Crystal record: CoCu2Sn (P4mm)

CoCu2Sn was modelled from CoCu2Al (P4mm; itself made from Cu by substitution) by replacing Al by Sn.

Structure relaxed by PBEsol in the program VASP. Also run on that structure: r2SCAN (VASP). Relaxed separately: the machine-learned potential PET-OMat-S.

Computing times, on virtual CPUs of a shared server
Method | k-points | One run
PBEsol (VASP) | 13×13×7 | 2.4 min on 1 CPU
r2SCAN (VASP) | 13×13×7 | 4.3 min on 4 CPUs
PET-OMat-S | n/a | under 1 s on 1 CPU
One run is the wall time to compute the 4-atom cell from scratch, at fixed geometry with those k-points, plus any analysis of its bands, orbitals and charges, which differs between methods.

The density of states is a broadened average over interpolated bands, and can be 20% or more from the value at the Fermi level itself. The Fermi velocity is from interpolated bands, which at times puts it 10 to 20% too low. Bulk CoCu2Sn was computed with parallel spins. At its relaxed geometry under PBEsol, the lower of two antiparallel starts ends within 15 meV per magnetic atom, so the true order is left open.

Formation energy (eV/atom): PBEsol gives 0.131, PET-OMat-S gives 0.141
Spin moment per atom (μB): PBEsol gives 0.18, r2SCAN gives 0.26
Volume per atom (Å³): PBEsol gives 13.44, PET-OMat-S gives 14.05
Bulk modulus (GPa): PET-OMat-S gives 123
Density of states at E_F (states/eV per atom): PBEsol gives 0.61, r2SCAN gives 0.52
Mean Fermi velocity (10⁵ m/s): PBEsol gives 3.9, r2SCAN gives 4.4

It has no band gap in PBEsol, and the states at the Fermi level are mainly Co d and Cu d.

At 0 K, PET-OMat-S finds it unstable, with imaginary vibration in a supercell of 32 atoms (down to 32i cm⁻¹). In PBEsol it is unstable against its elements.

The crystal is tetragonal, P4mm (No. 99), with a = 3.141 Å, c = 5.451 Å. Its sites are Sn 1b (1/2, 1/2, 0.234); Co 1a (0, 0, 0.992); Cu 1b (1/2, 1/2, 0.741), 1a (0, 0, 0.533).